Relaxed structures: Pd2CuAl3

In Pd2CuAl3, every Pd atom was replaced by Ni, Zn, Pt or Au. Each began in the structure of Pd2CuAl3, and the atoms and the lattice relaxed within its symmetry.

Pd2CuAl3 (P-3m1), relaxed in TM (VASP):
{"group": "P-3m1", "cell": {"a": 4.258, "c": 5.226}, "sites": [["Al", "1b", 0, 0, 0.5], ["Al", "2d", "1/3", "2/3", 0.8397], ["Cu", "1a", 0, 0, 0], ["Pd", "2d", "1/3", "2/3", 0.3343]]}

Pd2CuAl3 (P-3m1), relaxed in vdW-DF (SIESTA):
{"group": "P-3m1", "cell": {"a": 4.383, "c": 5.37}, "sites": [["Al", "1b", 0, 0, 0.5], ["Al", "2d", "1/3", "2/3", 0.835], ["Cu", "1a", 0, 0, 0], ["Pd", "2d", "1/3", "2/3", 0.3287]]}

Ni2CuAl3 (P-3m1), relaxed in LDA (VASP):
{"group": "P-3m1", "cell": {"a": 4.046, "c": 4.967}, "sites": [["Al", "1b", 0, 0, 0.5], ["Al", "2d", "1/3", "2/3", 0.8284], ["Cu", "1a", 0, 0, 0], ["Ni", "2d", "1/3", "2/3", 0.3361]]}

Ni2CuAl3 (P-3m1), relaxed in TM (VASP):
{"group": "P-3m1", "cell": {"a": 4.073, "c": 5.0}, "sites": [["Al", "1b", 0, 0, 0.5], ["Al", "2d", "1/3", "2/3", 0.8284], ["Cu", "1a", 0, 0, 0], ["Ni", "2d", "1/3", "2/3", 0.3346]]}

Ni2CuAl3 (P-3m1), relaxed in HSE06 (our DFT code):
{"group": "P-3m1", "cell": {"a": 4.098, "c": 5.021}, "sites": [["Al", "1b", 0, 0, 0.5], ["Al", "2d", "1/3", "2/3", 0.8258], ["Cu", "1a", 0, 0, 0], ["Ni", "2d", "1/3", "2/3", 0.3349]]}

Zn2CuAl3 (P-3m1), unstable to distortion according to a learned potential, relaxed in LDA (VASP):
{"group": "P-3m1", "cell": {"a": 4.321, "c": 5.288}, "sites": [["Al", "1b", 0, 0, 0.5], ["Al", "2d", "1/3", "2/3", 0.8452], ["Cu", "1a", 0, 0, 0], ["Zn", "2d", "1/3", "2/3", 0.3381]]}

Zn2CuAl3 (P-3m1), unstable to distortion according to a learned potential, relaxed in r2SCAN (our DFT code):
{"group": "P-3m1", "cell": {"a": 4.356, "c": 5.335}, "sites": [["Al", "1b", 0, 0, 0.5], ["Al", "2d", "1/3", "2/3", 0.8441], ["Cu", "1a", 0, 0, 0], ["Zn", "2d", "1/3", "2/3", 0.3372]]}

Zn2CuAl3 (P-3m1), unstable to distortion according to a learned potential, relaxed in HSE06 (our DFT code):
{"group": "P-3m1", "cell": {"a": 4.43, "c": 5.412}, "sites": [["Al", "1b", 0, 0, 0.5], ["Al", "2d", "1/3", "2/3", 0.8467], ["Cu", "1a", 0, 0, 0], ["Zn", "2d", "1/3", "2/3", 0.3381]]}

Pt2CuAl3 (P-3m1), relaxed in PBEsol (our DFT code):
{"group": "P-3m1", "cell": {"a": 4.276, "c": 5.255}, "sites": [["Al", "1b", 0, 0, 0.5], ["Al", "2d", "1/3", "2/3", 0.8341], ["Cu", "1a", 0, 0, 0], ["Pt", "2d", "1/3", "2/3", 0.3204]]}

Pt2CuAl3 (P-3m1), relaxed in TM (VASP):
{"group": "P-3m1", "cell": {"a": 4.265, "c": 5.239}, "sites": [["Al", "1b", 0, 0, 0.5], ["Al", "2d", "1/3", "2/3", 0.8357], ["Cu", "1a", 0, 0, 0], ["Pt", "2d", "1/3", "2/3", 0.3232]]}

Pt2CuAl3 (P-3m1), relaxed in HSE06 (our DFT code):
{"group": "P-3m1", "cell": {"a": 4.291, "c": 5.263}, "sites": [["Al", "1b", 0, 0, 0.5], ["Al", "2d", "1/3", "2/3", 0.8344], ["Cu", "1a", 0, 0, 0], ["Pt", "2d", "1/3", "2/3", 0.3213]]}

Au2CuAl3 (P-3m1), unstable to distortion according to a learned potential, relaxed in LDA (VASP):
{"group": "P-3m1", "cell": {"a": 4.314, "c": 5.546}, "sites": [["Al", "1b", 0, 0, 0.5], ["Al", "2d", "1/3", "2/3", 0.8202], ["Au", "2d", "1/3", "2/3", 0.2888], ["Cu", "1a", 0, 0, 0]]}

Au2CuAl3 (P-3m1), unstable to distortion according to a learned potential, relaxed in r2SCAN (our DFT code):
{"group": "P-3m1", "cell": {"a": 4.362, "c": 5.566}, "sites": [["Al", "1b", 0, 0, 0.5], ["Al", "2d", "1/3", "2/3", 0.816], ["Au", "2d", "1/3", "2/3", 0.2861], ["Cu", "1a", 0, 0, 0]]}

Au2CuAl3 (P-3m1), unstable to distortion according to a learned potential, relaxed in TM (VASP):
{"group": "P-3m1", "cell": {"a": 4.343, "c": 5.519}, "sites": [["Al", "1b", 0, 0, 0.5], ["Al", "2d", "1/3", "2/3", 0.8223], ["Au", "2d", "1/3", "2/3", 0.2951], ["Cu", "1a", 0, 0, 0]]}

Au2CuAl3 (P-3m1), unstable to distortion according to a learned potential, relaxed in HSE06 (our DFT code):
{"group": "P-3m1", "cell": {"a": 4.359, "c": 5.652}, "sites": [["Al", "1b", 0, 0, 0.5], ["Al", "2d", "1/3", "2/3", 0.8152], ["Au", "2d", "1/3", "2/3", 0.2842], ["Cu", "1a", 0, 0, 0]]}

Au2CuAl3 (P-3m1), unstable to distortion according to a learned potential, relaxed in vdW-DF (SIESTA):
{"group": "P-3m1", "cell": {"a": 4.409, "c": 6.084}, "sites": [["Al", "1b", 0, 0, 0.5], ["Al", "2d", "1/3", "2/3", 0.8292], ["Au", "2d", "1/3", "2/3", 0.2908], ["Cu", "1a", 0, 0, 0]]}

Ni2CuAl3 (P-3m1), held on the lattice of Pd2CuAl3, relaxed in PBEsol (our DFT code):
{"group": "P-3m1", "cell": {"a": 4.26, "c": 5.229}, "sites": [["Al", "1b", 0, 0, 0.5], ["Al", "2d", "1/3", "2/3", 0.8259], ["Cu", "1a", 0, 0, 0], ["Ni", "2d", "1/3", "2/3", 0.3374]]}

Ni2CuAl3 (P-3m1), held on the lattice of Pd2CuAl3, relaxed in LDA (VASP):
{"group": "P-3m1", "cell": {"a": 4.229, "c": 5.192}, "sites": [["Al", "1b", 0, 0, 0.5], ["Al", "2d", "1/3", "2/3", 0.8255], ["Cu", "1a", 0, 0, 0], ["Ni", "2d", "1/3", "2/3", 0.3372]]}

Ni2CuAl3 (P-3m1), held on the lattice of Pd2CuAl3, relaxed in r2SCAN (our DFT code):
{"group": "P-3m1", "cell": {"a": 4.271, "c": 5.242}, "sites": [["Al", "1b", 0, 0, 0.5], ["Al", "2d", "1/3", "2/3", 0.8259], ["Cu", "1a", 0, 0, 0], ["Ni", "2d", "1/3", "2/3", 0.3377]]}

Ni2CuAl3 (P-3m1), held on the lattice of Pd2CuAl3, relaxed in TM (VASP):
{"group": "P-3m1", "cell": {"a": 4.258, "c": 5.226}, "sites": [["Al", "1b", 0, 0, 0.5], ["Al", "2d", "1/3", "2/3", 0.8275], ["Cu", "1a", 0, 0, 0], ["Ni", "2d", "1/3", "2/3", 0.3378]]}

Ni2CuAl3 (P-3m1), held on the lattice of Pd2CuAl3, relaxed in HSE06 (our DFT code):
{"group": "P-3m1", "cell": {"a": 4.283, "c": 5.246}, "sites": [["Al", "1b", 0, 0, 0.5], ["Al", "2d", "1/3", "2/3", 0.8212], ["Cu", "1a", 0, 0, 0], ["Ni", "2d", "1/3", "2/3", 0.3343]]}
